KNaSrSn (F-43m)

This crystal was built from KNaCaSn (F-43m) by replacing Ca by Sr.

VASP relaxed the cell in r2SCAN, with PBE PAW potentials (Na_pv, K_sv, Sr_sv, Sn_d), a 520 eV cutoff, Gaussian smearing of 0.1 eV. That geometry also served for the hybrid HSE06 (VASP).

Computing times, on virtual CPUs of a shared Intel Xeon server
Method | k-points | One run
r2SCAN (VASP) | 8×8×8 | 1.8 min on 1 CPU
MS2 (VASP) | 8×8×8 | 10 min on 1 CPU
TASK (VASP) | 8×8×8 | 12 min on 1 CPU
HSE06 (VASP) | 8×8×8 | 7.1 min on 12 CPUs
RPA@r2SCAN (VASP) | n/a | 51 min on 16 CPUs
One run is the wall time to compute the 4-atom cell from scratch, at fixed geometry with those k-points, plus any analysis of its bands, orbitals and charges, which differs between methods. HSE06 (VASP) takes its exact exchange from every second k-point along each axis. The RPA's time for a cell covers about twenty starts of its program, on the primitive cell and several k-meshes, which count as one run.

A mobility here is the drift mobility that phonons alone allow, with no impurities, defects or alloy disorder; a Hall mobility can be 0.6 to 2 times that. It is from the Boltzmann equation at the r2SCAN geometry, with bands fitted to a separate HSE06 run and spin–orbit coupling added. The phonons and couplings are PBEsol's, as the program for them takes no meta-GGA. The phonons are adjusted to match the speeds of sound and zone-centre vibrations of r2SCAN (VASP), and PBEsol's permittivity is lowered by a rule tuned to measured ones. In tests with r2SCAN the mobility was 0.7 to 1.2 times the highest measured one for the purest crystals (Si, Ge, GaAs and InP). Across 33 crystals this ratio was typically 1.3, as it was with PBEsol, and between 0.8 and 5 in four cases out of five. A change of under about 10% can be numerical. For electrons, two kinds of valley lie so close in energy that HSE06's usual error could change the mobility greatly. A review of the runs doubts the band gap from LDA (FLEUR), as the result may owe much to the strain of another method's geometry.

Method | Band gap (eV) | Formation energy (eV/atom) | Volume per atom (Å³) | Electron mobility at 300 K (mean over directions), in cm²/(V s)
r2SCAN | 1.16 | −0.378 | 33.28 | 127
HSE06 | 1.26 | n/a | n/a | n/a

In r2SCAN the valence edge is mainly Sn p and Sr d. TASK in the program VASP disagrees on the band gap, giving 2.06 eV. All-electron LDA in the program FLEUR disagrees on the band gap, giving 0.62 eV.

At 0 K, r2SCAN finds no imaginary vibration at the zone centre. The RPA's numerical error is about 5 meV per atom in a crystal with a clear gap and 15 in one without, or at times three times that, so it doesn't resolve smaller differences. In RPA@r2SCAN (VASP), at the r2SCAN geometry, this crystal's formation energy from the elements is −0.348 eV/atom.

data_KNaSrSn
_symmetry_space_group_name_H-M 'F-43m'
_symmetry_Int_Tables_number 216
_cell_length_a 8.105
_cell_length_b 8.105
_cell_length_c 8.105
_cell_angle_alpha 90
_cell_angle_beta 90
_cell_angle_gamma 90
loop_
_atom_site_label
_atom_site_fract_x
_atom_site_fract_y
_atom_site_fract_z
Na1 0.25 0.25 0.25
K1 0 0 0
Sr1 0.25 0.25 0.75
Sn1 0 0 0.5